Sr2SbSnP (P21/m)

Sr2SbSnP was built from Sr2SbSnAs (P21/m) by replacing As by P.

r2SCAN: meta-GGA DFT (our DFT code), gave the structure
G0W0@r2SCAN: many-body GW (VASP), at the r2SCAN geometry

Computing times, on virtual CPUs of a shared AMD EPYC server
Method | k-points | One run
r2SCAN (our DFT code) | 4×6×3 | 1.7 min on 1 CPU
rMS-RPBEl (VASP) | 4×6×3 | not given
r2SCAN+D3(BJ) (VASP) | 4×6×3 | not given
HSE06 (our DFT code) | 2×3×2 | 60 s on 1 CPU
HISS (our DFT code) | 2×3×2 | 79 s on 1 CPU
G0W0@r2SCAN (VASP) | 2×3×1 | not given
evGW@r2SCAN (VASP) | 2×3×1 | not given
One run is the wall time to compute the 10-atom cell from scratch, at fixed geometry with those k-points, plus any analysis of its bands, orbitals and charges, which differs between methods.

The G0W0@r2SCAN gap is rough, as its basis and k-mesh aren't fully converged. Spin-orbit coupling is left out of the properties listed below, though the crystal holds Sb. The formation energy's elemental references include orthorhombic P. For the thermal conductivity, force constants were fitted to randomly displaced supercells, with k-meshes of their own, for the phonons' Boltzmann equation with three-phonon, four-phonon and isotope scattering. The crystal is perfect, ordered and at its 0 K volume, and conduction and scattering by electrons are left out. With r2SCAN or PBEsol, half of about 90 measured crystals came within a fifth and nine in ten within a factor of 2, not counting the softest and most anharmonic, for which no value is given. Heat that tunnels between modes is added, by Wigner's formula. A random alloy can conduct several times less than an ordered one, and tens of times less if its masses differ widely. A learned potential lacks long-range dipole forces, and is typically 10 to 25% from DFT.

{"space_group": "P21/m (No. 11)", "abc_angstrom": [7.12, 4.461, 11.121], "angles": [90, 107.25, 90], "sites": [["P", "2e", 0.0083, 0.25, 0.1787], ["Sr", "2e", 0.1557, 0.75, 0.3717], ["Sr", "2e", 0.2212, 0.25, 0.988], ["Sn", "2e", 0.6664, 0.25, 0.2194], ["Sb", "2e", 0.339, 0.25, 0.6165]]}

Method | Band gap (eV) | Formation energy (eV/atom) | Volume per atom (Å³) | Mean lattice thermal conductivity at 300 K (W/(m K))
r2SCAN | 0.62 | −0.940 | 33.74 | 1.96
G0W0@r2SCAN | 1.04 | n/a | n/a | n/a

In r2SCAN the gap is indirect; the valence edge is mainly Sb p and P p; the conduction edge is mainly Sn s, Sb p and Sn p. evGW@r2SCAN tends to overestimate gaps. The self-consistent evGW@r2SCAN in the program VASP gives a band gap of 1.14 eV. Local-orbital rev-vdW-DF2 in the program CP2K disagrees on the band gap, giving 0.30 eV.

At 0 K, r2SCAN finds no imaginary vibration at the zone centre.